Relaxed structures: C2N2Te3

Biaxial strain was applied to C2N2Te3 in the (100) plane. Positive strain is tensile. The atoms and the rest of the lattice relaxed, so that the only stress is the imposed one.

C2N2Te3 (Pnma), +1.2% biaxial strain in the (100) plane, relaxed in r2SCAN+D3(BJ):
{"group": "Pnma", "cell": {"a": 10.116, "b": 14.832, "c": 4.839}, "sites": [["C", "8d", 0.2122, 0.5991, 0.9898], ["N", "8d", 0.1943, 0.093, 0.6285], ["Te", "4c", 0.0593, 0.25, 0.9956], ["Te", "8d", 0.0503, 0.6068, 0.733]]}

C2N2Te3 (Pnma), +1.2% biaxial strain in the (100) plane, relaxed in rVV10:
{"group": "Pnma", "cell": {"a": 10.186, "b": 14.874, "c": 4.782}, "sites": [["C", "8d", 0.2159, 0.5992, 0.9881], ["N", "8d", 0.1891, 0.0945, 0.626], ["Te", "4c", 0.0595, 0.25, 0.9863], ["Te", "8d", 0.0512, 0.6054, 0.7279]]}

C2N2Te3 (Pnma), +2.4% biaxial strain in the (100) plane, relaxed in r2SCAN+D3(BJ):
{"group": "Pnma", "cell": {"a": 10.026, "b": 15.008, "c": 4.896}, "sites": [["C", "8d", 0.2126, 0.5992, 0.9928], ["N", "8d", 0.1938, 0.0928, 0.6317], ["Te", "4c", 0.0598, 0.25, 0.9981], ["Te", "8d", 0.0503, 0.6076, 0.7362]]}

C2N2Te3 (Pnma), +2.4% biaxial strain in the (100) plane, relaxed in rVV10:
{"group": "Pnma", "cell": {"a": 10.086, "b": 15.051, "c": 4.839}, "sites": [["C", "8d", 0.2167, 0.5993, 0.9913], ["N", "8d", 0.188, 0.0942, 0.6295], ["Te", "4c", 0.0597, 0.25, 0.989], ["Te", "8d", 0.0514, 0.6061, 0.7313]]}

C2N2Te3 (Pnma), +3.6% biaxial strain in the (100) plane, relaxed in r2SCAN+D3(BJ):
{"group": "Pnma", "cell": {"a": 9.93, "b": 15.184, "c": 4.954}, "sites": [["C", "8d", 0.2117, 0.5995, 0.9961], ["N", "8d", 0.1944, 0.0927, 0.6351], ["Te", "4c", 0.0618, 0.25, 0.0004], ["Te", "8d", 0.0492, 0.6086, 0.7394]]}

C2N2Te3 (Pnma), +3.6% biaxial strain in the (100) plane, relaxed in rVV10:
{"group": "Pnma", "cell": {"a": 9.968, "b": 15.227, "c": 4.895}, "sites": [["C", "8d", 0.2151, 0.5991, 0.9953], ["N", "8d", 0.1895, 0.0936, 0.6347], ["Te", "4c", 0.0626, 0.25, 0.9933], ["Te", "8d", 0.0495, 0.6068, 0.7341]]}

C2N2Te3 (Pnma), +3.6% biaxial strain in the (100) plane, other dimensions held, relaxed in r2SCAN+D3(BJ):
{"group": "Pnma", "cell": {"a": 10.208, "b": 15.184, "c": 4.954}, "sites": [["C", "8d", 0.2163, 0.6004, 0.9871], ["N", "8d", 0.19, 0.094, 0.6192], ["Te", "4c", 0.052, 0.25, 0.9963], ["Te", "8d", 0.0541, 0.6086, 0.7407]]}

C2N2Te3 (Pnma), +3.6% biaxial strain in the (100) plane, other dimensions held, relaxed in rVV10:
{"group": "Pnma", "cell": {"a": 10.279, "b": 15.227, "c": 4.895}, "sites": [["C", "8d", 0.2208, 0.6001, 0.9849], ["N", "8d", 0.1834, 0.095, 0.6144], ["Te", "4c", 0.0512, 0.25, 0.9859], ["Te", "8d", 0.0549, 0.6067, 0.7373]]}
